Relaxed structures: HfZrO4

In HfZrO4, a fraction x of the O atoms was replaced by S. Every composition used one cell of 6 atoms with 4 of these sites, and the atoms and the lattice relaxed.

HfZrS4 (Cmmm), unstable to distortion according to a learned potential, relaxed in PBE (GPAW):
{"group": "Cmmm", "cell": {"a": 8.644, "b": 8.657, "c": 3.713}, "sites": [["Hf", "2a", 0, 0, 0], ["S", "4g", 0.199, 0.5, 0], ["S", "4j", 0, 0.1968, 0.5], ["Zr", "2c", 0, 0.5, 0.5]]}
